Crystal record: Ga5Al3Sb8 (P3m1)

This crystal was built from Ga5Al3As8 (P3m1; itself made from GaAs by substitution) by replacing As by Sb.

r2SCAN: meta-GGA DFT (our DFT code), gave the structure
HSE06: hybrid DFT (VASP), at the r2SCAN geometry

Computing times, on virtual CPUs of a shared AMD EPYC server
Method | k-points | One run
r2SCAN (our DFT code) | 7×7×1 | 78 s on 2 CPUs
LAK (VASP) | 7×7×1 | not given
HSE06 (VASP) | 4×4×1 | not given
DSH (VASP) | 4×4×1 | not given
One run is the wall time to compute the 16-atom cell from scratch, at fixed geometry with those k-points, plus any analysis of its bands, orbitals and charges, which differs between methods. One run of DSH (VASP) leaves out the run for its permittivity.

Spin-orbit coupling is left out of the properties listed below, though the crystal holds Sb. For the thermal conductivity, force constants were fitted to randomly displaced supercells, with k-meshes of their own, for the phonons' Boltzmann equation with three-phonon, four-phonon and isotope scattering. The crystal is perfect, ordered and at its 0 K volume, and conduction and scattering by electrons are left out. With r2SCAN or PBEsol, half of about 90 measured crystals came within a fifth and nine in ten within a factor of 2, not counting the softest and most anharmonic, for which no value is given. A random alloy can conduct several times less than an ordered one, and tens of times less if its masses differ widely. A learned potential lacks long-range dipole forces, and is typically 10 to 25% from DFT.

Band gap (eV): r2SCAN gives 0.56, HSE06 gives 0.89
Formation energy (eV/atom): r2SCAN gives −0.234
Volume per atom (Å³): r2SCAN gives 29.07
Mean lattice thermal conductivity at 300 K (W/(m K)): r2SCAN gives 29.7

In r2SCAN the gap is direct; the valence edge is mainly Sb p; the conduction edge is mainly Ga s and Sb s. The machine-learned potential PET-OMat-S disagrees on the mean lattice thermal conductivity at 300 K, giving 17.5 W/(m K). PBEsol in our DFT code disagrees on the band gap, giving 0.20 eV.

At 0 K, r2SCAN finds no imaginary vibration at the zone centre.

The crystal is trigonal (P3m1). Its primitive cell in extended XYZ format, in Å:
16
Lattice="4.3345 0 0 -2.1673 3.7538 0 0 0 28.5842" pbc="T T T"
Al 0 2.503 7.137
Al 0 2.503 21.449
Al 2.167 1.251 17.854
Ga 2.167 1.251 3.565
Ga 0 2.503 14.281
Ga 2.167 1.251 10.723
Ga 0 2.503 0.005
Ga 2.167 1.251 25.033
Sb 0 2.503 2.671
Sb 2.167 1.251 6.232
Sb 0 2.503 9.822
Sb 2.167 1.251 13.387
Sb 0 2.503 16.946
Sb 2.167 1.251 20.536
Sb 0 2.503 24.132
Sb 2.167 1.251 27.697